Orthorhombic Y2Sc3AlIn2N8 from first principles

Y2Sc3AlIn2N8 was built from Y2Sc3In3N8 (Pmm2; itself made from ScN by substitution) by replacing 33.3% of the In by Al in an ordered pattern.

How was it computed?
The geometry is from PBE (our DFT code, 420 eV cutoff) under symmetry constraints. Single-point runs followed with the hybrid r2SCANh (VASP). Values from the machine-learned potential PET-OMat-S follow a separate relaxation.

Computing times, on virtual CPUs of a shared Intel Xeon (Granite Rapids) server
Method | k-points | One run
PBE (our DFT code) | 8×6×2 | 2.2 min on 1 CPU
r2SCAN (our DFT code) | 8×6×2 | 2.1 min on 4 CPUs
r2SCANh (VASP) | 5×3×1 | not given
PET-OMat-S | n/a | under 1 s on 1 CPU
One run is the wall time to compute the 16-atom cell from scratch, at fixed geometry with those k-points, plus any analysis of its bands, orbitals and charges, which differs between methods.

Where are the atoms?
data_Y2Sc3AlIn2N8
_symmetry_space_group_name_H-M 'Pmm2'
_symmetry_Int_Tables_number 25
_cell_length_a 3.246
_cell_length_b 4.682
_cell_length_c 13.032
_cell_angle_alpha 90
_cell_angle_beta 90
_cell_angle_gamma 90
loop_
_atom_site_label
_atom_site_fract_x
_atom_site_fract_y
_atom_site_fract_z
N1 0 0.5 0.9903
N2 0.5 0 0.8775
N3 0 0.5 0.7738
N4 0.5 0 0.6413
N5 0 0.5 0.5026
N6 0.5 0 0.3738
N7 0 0.5 0.233
N8 0.5 0 0.1109
Sc1 0 0 0.9946
Sc2 0 0 0.7631
Sc3 0.5 0.5 0.1108
Y1 0 0 0.5085
Y2 0.5 0.5 0.366
Al1 0.5 0.5 0.8778
In1 0.5 0.5 0.6362
In2 0 0 0.2399

What is known of its stability?
At 0 K, PBE finds it unstable, with imaginary vibration at the zone centre (down to 220i cm⁻¹).

What does the calculation predict?
Band gap (eV): PBE gives 0.93, r2SCANh gives 1.97
Formation energy (eV/atom): PBE gives −1.090, PET-OMat-S gives −1.175
Volume per atom (Å³): PBE gives 12.38, PET-OMat-S gives 12.38
Harmonic-mean electron mass (m_e): PBE gives 0.344

In PBE the gap is direct; the valence edge is mainly N p; the conduction edge is mainly Sc d and Y d.